Relaxed structures: C16H24B2P2

Hydrostatic pressure was applied to C16H24B2P2. The atoms and the lattice relaxed at each pressure.

C16H24B2P2 (P-1), relaxed in r2SCAN+D3(BJ):
{"group": "P-1", "cell": {"a": 6.667, "b": 7.567, "c": 8.978, "alpha": 99.07, "beta": 109.84, "gamma": 100.09}, "sites": [["B", "2i", 0.1596, 0.3618, 0.25], ["C", "2i", 0.0765, 0.3242, 0.5646], ["C", "2i", 0.2153, 0.5178, 0.6627], ["C", "2i", 0.2253, 0.0352, 0.8616], ["C", "2i", 0.244, 0.9097, 0.7382], ["C", "2i", 0.3772, 0.2052, 0.9309], ["C", "2i", 0.4161, 0.9564, 0.6847], ["C", "2i", 0.4324, 0.874, 0.2451], ["C", "2i", 0.4517, 0.7495, 0.1222], ["H", "2i", 0.0522, 0.7219, 0.3908], ["H", "2i", 0.0586, 0.3688, 0.1114], ["H", "2i", 0.0935, 0.9989, 0.9042], ["H", "2i", 0.1802, 0.2263, 0.5782], ["H", "2i", 0.2508, 0.2368, 0.2571], ["H", "2i", 0.2845, 0.5086, 0.3318], ["H", "2i", 0.2897, 0.5159, 0.7907], ["H", "2i", 0.2973, 0.8389, 0.2845], ["H", "2i", 0.3312, 0.618, 0.069], ["H", "2i", 0.3492, 0.5618, 0.6226], ["H", "2i", 0.3607, 0.2991, 0.0279], ["H", "2i", 0.4345, 0.8597, 0.5904], ["P", "2i", 0.0501, 0.6871, 0.6526]]}

C16H24B2P2 (P-1), relaxed in rVV10:
{"group": "P-1", "cell": {"a": 6.641, "b": 7.594, "c": 8.984, "alpha": 98.85, "beta": 109.53, "gamma": 100.14}, "sites": [["B", "2i", 0.1632, 0.3621, 0.2488], ["C", "2i", 0.0775, 0.3233, 0.5657], ["C", "2i", 0.2168, 0.517, 0.6634], ["C", "2i", 0.2253, 0.0359, 0.8621], ["C", "2i", 0.2452, 0.9112, 0.7382], ["C", "2i", 0.3784, 0.2059, 0.932], ["C", "2i", 0.4189, 0.9588, 0.6842], ["C", "2i", 0.4284, 0.8715, 0.2452], ["C", "2i", 0.4482, 0.748, 0.1212], ["H", "2i", 0.0527, 0.7237, 0.3893], ["H", "2i", 0.0627, 0.3714, 0.1105], ["H", "2i", 0.0916, 0.9993, 0.9049], ["H", "2i", 0.1825, 0.2252, 0.579], ["H", "2i", 0.2543, 0.2365, 0.255], ["H", "2i", 0.2888, 0.508, 0.3315], ["H", "2i", 0.291, 0.5147, 0.7919], ["H", "2i", 0.2918, 0.8356, 0.2852], ["H", "2i", 0.3266, 0.6166, 0.0674], ["H", "2i", 0.3526, 0.5611, 0.623], ["H", "2i", 0.3607, 0.2994, 0.0292], ["H", "2i", 0.4386, 0.8628, 0.5895], ["P", "2i", 0.0497, 0.6878, 0.6532]]}

C16H24B2P2 (P-1), at 0.5 GPa, relaxed in r2SCAN+D3(BJ):
{"group": "P-1", "cell": {"a": 6.597, "b": 7.477, "c": 8.802, "alpha": 99.11, "beta": 109.73, "gamma": 99.35}, "sites": [["B", "2i", 0.1559, 0.358, 0.2431], ["C", "2i", 0.0787, 0.3218, 0.5655], ["C", "2i", 0.2189, 0.5161, 0.6637], ["C", "2i", 0.2287, 0.0404, 0.8648], ["C", "2i", 0.2466, 0.9118, 0.7393], ["C", "2i", 0.382, 0.2103, 0.9335], ["C", "2i", 0.4188, 0.9554, 0.683], ["C", "2i", 0.4278, 0.8753, 0.2469], ["C", "2i", 0.446, 0.7477, 0.1218], ["H", "2i", 0.049, 0.7229, 0.3866], ["H", "2i", 0.0535, 0.3655, 0.1021], ["H", "2i", 0.0965, 0.0068, 0.9096], ["H", "2i", 0.183, 0.2214, 0.5778], ["H", "2i", 0.2485, 0.2311, 0.2502], ["H", "2i", 0.2812, 0.5055, 0.3253], ["H", "2i", 0.2916, 0.8431, 0.2879], ["H", "2i", 0.2954, 0.5137, 0.7939], ["H", "2i", 0.3241, 0.6166, 0.0687], ["H", "2i", 0.3525, 0.5584, 0.6209], ["H", "2i", 0.3657, 0.3069, 0.0317], ["H", "2i", 0.4366, 0.8561, 0.5871], ["P", "2i", 0.0524, 0.6889, 0.655]]}

C16H24B2P2 (P-1), at 0.5 GPa, relaxed in rVV10:
{"group": "P-1", "cell": {"a": 6.561, "b": 7.515, "c": 8.84, "alpha": 98.89, "beta": 109.4, "gamma": 99.56}, "sites": [["B", "2i", 0.1598, 0.3597, 0.2429], ["C", "2i", 0.0801, 0.3213, 0.5663], ["C", "2i", 0.2209, 0.5159, 0.6638], ["C", "2i", 0.2286, 0.0408, 0.8641], ["C", "2i", 0.2485, 0.9132, 0.7389], ["C", "2i", 0.3836, 0.2107, 0.9337], ["C", "2i", 0.4213, 0.8725, 0.2461], ["C", "2i", 0.4237, 0.958, 0.6831], ["C", "2i", 0.4408, 0.7463, 0.1206], ["H", "2i", 0.0491, 0.7248, 0.3855], ["H", "2i", 0.058, 0.3721, 0.1036], ["H", "2i", 0.0936, 0.0066, 0.9082], ["H", "2i", 0.1862, 0.2213, 0.5781], ["H", "2i", 0.2508, 0.2317, 0.2468], ["H", "2i", 0.2828, 0.8393, 0.2868], ["H", "2i", 0.2875, 0.5051, 0.3275], ["H", "2i", 0.2973, 0.5136, 0.7941], ["H", "2i", 0.3172, 0.6153, 0.0666], ["H", "2i", 0.3566, 0.5587, 0.6209], ["H", "2i", 0.3658, 0.3065, 0.0317], ["H", "2i", 0.4428, 0.8597, 0.5872], ["P", "2i", 0.0522, 0.6894, 0.6551]]}

C16H24B2P2 (P-1), at 1 GPa, relaxed in r2SCAN+D3(BJ):
{"group": "P-1", "cell": {"a": 6.528, "b": 7.41, "c": 8.675, "alpha": 99.22, "beta": 109.52, "gamma": 98.82}, "sites": [["B", "2i", 0.1525, 0.3558, 0.2375], ["C", "2i", 0.0809, 0.32, 0.5658], ["C", "2i", 0.2226, 0.5149, 0.6634], ["C", "2i", 0.2311, 0.0447, 0.8665], ["C", "2i", 0.2496, 0.9135, 0.74], ["C", "2i", 0.3858, 0.2145, 0.9348], ["C", "2i", 0.4219, 0.8764, 0.2478], ["C", "2i", 0.4231, 0.9544, 0.6821], ["C", "2i", 0.4403, 0.7463, 0.1215], ["H", "2i", 0.0455, 0.7236, 0.3832], ["H", "2i", 0.0493, 0.3652, 0.0955], ["H", "2i", 0.0978, 0.0133, 0.9125], ["H", "2i", 0.1859, 0.2178, 0.5763], ["H", "2i", 0.2453, 0.2269, 0.243], ["H", "2i", 0.2789, 0.5031, 0.321], ["H", "2i", 0.284, 0.8467, 0.2894], ["H", "2i", 0.3015, 0.5126, 0.795], ["H", "2i", 0.317, 0.6155, 0.0684], ["H", "2i", 0.3556, 0.5559, 0.6179], ["H", "2i", 0.369, 0.3131, 0.0337], ["H", "2i", 0.4408, 0.853, 0.5853], ["P", "2i", 0.0549, 0.6903, 0.6568]]}

C16H24B2P2 (P-1), at 1 GPa, relaxed in rVV10:
{"group": "P-1", "cell": {"a": 6.494, "b": 7.448, "c": 8.729, "alpha": 99.07, "beta": 109.22, "gamma": 98.9}, "sites": [["B", "2i", 0.1554, 0.3573, 0.2374], ["C", "2i", 0.0824, 0.3195, 0.5663], ["C", "2i", 0.225, 0.5146, 0.6628], ["C", "2i", 0.2311, 0.0452, 0.8654], ["C", "2i", 0.2516, 0.9148, 0.7394], ["C", "2i", 0.3874, 0.2148, 0.9345], ["C", "2i", 0.4155, 0.8742, 0.2471], ["C", "2i", 0.428, 0.9567, 0.6822], ["C", "2i", 0.4352, 0.7452, 0.1207], ["H", "2i", 0.0453, 0.7247, 0.3822], ["H", "2i", 0.0526, 0.3732, 0.0978], ["H", "2i", 0.095, 0.0134, 0.9105], ["H", "2i", 0.1889, 0.2174, 0.5764], ["H", "2i", 0.2455, 0.2265, 0.2381], ["H", "2i", 0.2755, 0.8435, 0.2884], ["H", "2i", 0.2852, 0.5017, 0.3238], ["H", "2i", 0.3046, 0.5124, 0.7943], ["H", "2i", 0.3104, 0.6146, 0.0666], ["H", "2i", 0.3593, 0.5557, 0.6167], ["H", "2i", 0.369, 0.3129, 0.033], ["H", "2i", 0.4471, 0.8561, 0.5854], ["P", "2i", 0.055, 0.6908, 0.6567]]}

C16H24B2P2 (P-1), at 2 GPa, relaxed in r2SCAN+D3(BJ):
{"group": "P-1", "cell": {"a": 6.417, "b": 7.308, "c": 8.493, "alpha": 99.49, "beta": 109.08, "gamma": 97.86}, "sites": [["B", "2i", 0.1468, 0.3533, 0.229], ["C", "2i", 0.0847, 0.3167, 0.5653], ["C", "2i", 0.2289, 0.5123, 0.6616], ["C", "2i", 0.2345, 0.0505, 0.8687], ["C", "2i", 0.2544, 0.9152, 0.741], ["C", "2i", 0.3908, 0.22, 0.9362], ["C", "2i", 0.4125, 0.8794, 0.2494], ["C", "2i", 0.4303, 0.9517, 0.6807], ["C", "2i", 0.4319, 0.7453, 0.1216], ["H", "2i", 0.0392, 0.7248, 0.3781], ["H", "2i", 0.0432, 0.3665, 0.0858], ["H", "2i", 0.0991, 0.0227, 0.9164], ["H", "2i", 0.1906, 0.2113, 0.5722], ["H", "2i", 0.2396, 0.2209, 0.2315], ["H", "2i", 0.2718, 0.8537, 0.2919], ["H", "2i", 0.2751, 0.4997, 0.3149], ["H", "2i", 0.307, 0.6149, 0.0683], ["H", "2i", 0.3121, 0.5099, 0.795], ["H", "2i", 0.3604, 0.5509, 0.6111], ["H", "2i", 0.3728, 0.3221, 0.0359], ["H", "2i", 0.4485, 0.847, 0.5827], ["P", "2i", 0.0592, 0.6918, 0.6595]]}

C16H24B2P2 (P-1), at 2 GPa, relaxed in rVV10:
{"group": "P-1", "cell": {"a": 6.387, "b": 7.33, "c": 8.573, "alpha": 99.58, "beta": 108.64, "gamma": 97.73}, "sites": [["B", "2i", 0.1474, 0.3541, 0.2278], ["C", "2i", 0.0862, 0.3151, 0.564], ["C", "2i", 0.2315, 0.5109, 0.6593], ["C", "2i", 0.2362, 0.0514, 0.8685], ["C", "2i", 0.2574, 0.9164, 0.7408], ["C", "2i", 0.3937, 0.2209, 0.9364], ["C", "2i", 0.4066, 0.8775, 0.2494], ["C", "2i", 0.4267, 0.7441, 0.1211], ["C", "2i", 0.4352, 0.9535, 0.6805], ["H", "2i", 0.0382, 0.7268, 0.3784], ["H", "2i", 0.044, 0.3742, 0.0882], ["H", "2i", 0.0989, 0.0234, 0.9162], ["H", "2i", 0.1931, 0.2091, 0.5692], ["H", "2i", 0.2371, 0.2193, 0.2246], ["H", "2i", 0.2646, 0.8511, 0.2924], ["H", "2i", 0.2792, 0.4976, 0.3163], ["H", "2i", 0.3005, 0.6138, 0.0672], ["H", "2i", 0.3163, 0.5082, 0.7916], ["H", "2i", 0.3633, 0.5495, 0.6075], ["H", "2i", 0.3748, 0.3228, 0.0361], ["H", "2i", 0.454, 0.8492, 0.5821], ["P", "2i", 0.0603, 0.6925, 0.6599]]}
